Monoclinic SnSi7C6Ge2 from first principles

The starting structure is that of SiC (F-43m), with 1/4 of the C replaced by Ge and 1/8 of the Si replaced by Sn in one ordered arrangement.

Method
Structure relaxed by PBEsol in a DFT program. Relaxed separately: the machine-learned potential SevenNet-0.

Computing times, on virtual CPUs of a shared Intel Xeon (Granite Rapids) server
Method | k-points | One run
PBEsol | 6×10×3 | 2.2 min on 2 CPUs
r2SCAN+rVV10 | 6×10×3 | 2.5 min on 1 CPU
SevenNet-0 | n/a | under 1 s on 1 CPU
One run is the wall time to compute the 16-atom cell from scratch, at fixed geometry with those k-points, plus any analysis of its bands, orbitals and charges, which differs between methods.

The formation energy's elemental references include diamond-cubic C. The density of states is a broadened average over interpolated bands, and can be 20% or more from the value at the Fermi level itself.

Structure
Monoclinic, Pm (No. 6), with a = 5.845 Å, b = 3.245 Å, c = 11.228 Å, β = 99.2°
C 1a (0.978, 0, 0.0076), 1b (0.721, 1/2, 0.7275), 1a (0.512, 0, 0.5062), 1a (0.262, 0, 0.7272), 1b (0.998, 1/2, 0.5064), 1a (0.771, 0, 0.2706)
Si 1b (0.431, 1/2, 0.7756), 1a (0.189, 0, 0.5556), 1b (0.921, 1/2, 0.3350), 1a (0.724, 0, 0.0949), 1b (0.689, 1/2, 0.5607), 1a (0.496, 0, 0.3370), 1b (0.136, 1/2, 0.0485)
Ge 1b (0.251, 1/2, 0.2528), 1b (0.490, 1/2, 0.9890)
Sn 1a (0.931, 0, 0.8055)

Properties
Method | Formation energy (eV/atom) | Bulk modulus (GPa) | Density of states within 0.4 eV of E_F (states/eV per atom)
PBEsol | 0.179 | n/a | 0.11
SevenNet-0 | 0.120 | 155 | n/a

Stability
At 0 K, SevenNet-0 finds no imaginary vibration in a supercell of 32 atoms. In PBEsol it is unstable against its elements.